Relaxed structures: Sc2GeHfO7

Films of Sc2GeHfO7 with (010) faces were cut to different thicknesses. Each has the bulk's composition, and bare surfaces. Indices refer to the conventional cell of the ordered crystal (Cm). The in-plane lattice was held at the bulk's, and all atoms relaxed.

Sc2GeHfO7 (Cm), relaxed in PBEsol (Quantum ESPRESSO):
{"group": "Cm", "cell": {"a": 6.576, "b": 8.741, "c": 5.23, "beta": 101.46}, "sites": [["Ge", "2a", 0.2597, 0.5, 0.5993], ["Hf", "2a", 0.2604, 0, 0.4077], ["O", "2a", 0.0685, 0.5, 0.2994], ["O", "2a", 0.4242, 0, 0.7737], ["O", "2a", 0.4859, 0.5, 0.4783], ["O", "4b", 0.2388, 0.1835, 0.1872], ["O", "4b", 0.2645, 0.3302, 0.7842], ["Sc", "4b", 0.4973, 0.1924, 0.9995]]}

The (010) surface of Sc2GeHfO7 (Cm), 4.4 Å film, relaxed in r2SCAN (VASP):
11
Lattice="5.2326 -0.0199 0 -1.3083 6.4713 0 0 0 16.3714" pbc="T T F"
O 3.952 1.435 6.53
O 0.129 5.003 6.721
Sc 3.887 6.399 6.706
O 1.05 0.753 8.186
Hf 2.92 1.593 8.186
O 2.052 3.32 8.186
Ge 1.039 4.714 8.186
O 2.511 5.88 8.186
O 0.129 5.003 9.65
Sc 3.887 6.399 9.665
O 3.952 1.435 9.841

The (010) surface of Sc2GeHfO7 (Cm), 4.4 Å film, relaxed in PBEsol (Quantum ESPRESSO):
11
Lattice="5.2302 -0.0102 0 -1.2958 6.4483 0 0 0 16.3714" pbc="T T F"
O 3.964 1.436 6.528
O 0.14 4.998 6.712
Sc 3.893 6.386 6.718
O 1.035 0.749 8.186
Hf 2.922 1.577 8.186
O 2.052 3.31 8.186
Ge 1.035 4.704 8.186
O 2.535 5.867 8.186
O 0.14 4.998 9.659
Sc 3.893 6.386 9.653
O 3.964 1.436 9.843

The (010) surface of Sc2GeHfO7 (Cm), 8.8 Å film, relaxed in r2SCAN (VASP):
22
Lattice="5.2326 -0.0199 0 -1.3083 6.4713 0 0 0 20.7592" pbc="T T F"
O 3.962 1.287 6.416
O 0.196 5.052 6.599
Sc 3.85 6.269 6.832
O 2.136 3.358 7.826
Hf 2.861 1.567 7.989
Ge 1.099 4.723 8.046
O 1.059 0.681 8.243
O 2.421 5.956 8.323
O 0.089 4.702 9.493
O 3.936 1.78 9.641
Sc 5.207 0.087 9.947
Sc 4.553 3.323 10.813
O 3.282 5.016 11.118
O 0.743 1.466 11.266
O 3.075 2.72 12.436
O 0.405 3.917 12.516
Ge 1.753 1.487 12.714
Hf 2.207 4.803 12.77
O 2.79 0.122 12.933
Sc 4.504 3.034 13.927
O 0.85 1.817 14.16
O 3.308 4.523 14.344

The (010) surface of Sc2GeHfO7 (Cm), 8.8 Å film, relaxed in PBEsol (Quantum ESPRESSO):
22
Lattice="5.2302 -0.0102 0 -1.2958 6.4483 0 0 0 20.7592" pbc="T T F"
O 3.987 1.277 6.431
O 0.219 5.068 6.582
Sc 3.856 6.246 6.871
O 2.139 3.352 7.806
Hf 2.862 1.556 7.996
Ge 1.098 4.717 8.041
O 1.05 0.671 8.269
O 2.435 5.941 8.348
O 0.081 4.68 9.489
O 3.944 1.786 9.648
Sc 5.198 0.105 9.957
Sc 4.55 3.329 10.803
O 3.296 5.01 11.111
O 0.728 1.456 11.27
O 3.083 2.717 12.411
O 0.402 3.895 12.49
Ge 1.746 1.492 12.718
Hf 2.214 4.78 12.764
O 2.787 0.128 12.953
Sc 4.504 3.022 13.888
O 0.867 1.844 14.177
O 3.339 4.501 14.328

The (010) surface of Sc2GeHfO7 (Cm), 13.2 Å film, relaxed in r2SCAN (VASP):
33
Lattice="5.2326 -0.0199 0 -1.3083 6.4713 0 0 0 25.147" pbc="T T F"
O 3.961 1.248 6.389
O 0.186 4.997 6.634
Sc 3.843 6.222 6.801
O 2.178 3.343 7.769
Hf 2.862 1.542 7.964
Ge 1.122 4.68 8.063
O 1.054 0.66 8.206
O 2.434 5.937 8.304
O 0.175 4.65 9.547
O 3.893 1.759 9.649
Sc 5.207 0.102 9.896
Sc 4.562 3.275 10.858
O 3.28 4.981 10.992
O 0.761 1.578 11.128
O 2.695 0.135 12.573
Ge 1.764 1.589 12.573
O 3.056 2.825 12.573
O 0.415 3.82 12.573
Hf 2.131 4.834 12.573
O 0.761 1.578 14.019
O 3.28 4.981 14.155
Sc 4.562 3.275 14.289
Sc 5.207 0.102 15.251
O 3.893 1.759 15.498
O 0.175 4.65 15.6
O 2.434 5.937 16.843
O 1.054 0.66 16.941
Ge 1.122 4.68 17.084
Hf 2.862 1.542 17.183
O 2.178 3.343 17.378
Sc 3.843 6.222 18.346
O 0.186 4.997 18.513
O 3.961 1.248 18.758

The (010) surface of Sc2GeHfO7 (Cm), 13.2 Å film, relaxed in PBEsol (Quantum ESPRESSO):
33
Lattice="5.2302 -0.0102 0 -1.2958 6.4483 0 0 0 25.147" pbc="T T F"
O 3.986 1.226 6.42
O 0.212 5.005 6.635
Sc 3.847 6.185 6.857
O 2.198 3.338 7.745
Hf 2.859 1.525 7.982
Ge 1.127 4.661 8.074
O 1.041 0.646 8.245
O 2.448 5.919 8.349
O 0.185 4.609 9.562
O 3.888 1.769 9.672
Sc 5.189 0.133 9.919
Sc 4.565 3.28 10.864
O 3.307 4.987 11
O 0.751 1.593 11.118
O 2.665 0.15 12.573
Ge 1.747 1.621 12.573
O 3.069 2.833 12.573
O 0.427 3.786 12.573
Hf 2.138 4.832 12.573
O 0.751 1.593 14.029
O 3.307 4.987 14.147
Sc 4.565 3.28 14.283
Sc 5.189 0.133 15.228
O 3.888 1.769 15.475
O 0.185 4.609 15.585
O 2.448 5.919 16.798
O 1.041 0.646 16.902
Ge 1.127 4.661 17.073
Hf 2.859 1.525 17.165
O 2.198 3.338 17.402
Sc 3.847 6.185 18.29
O 0.212 5.005 18.512
O 3.986 1.226 18.727
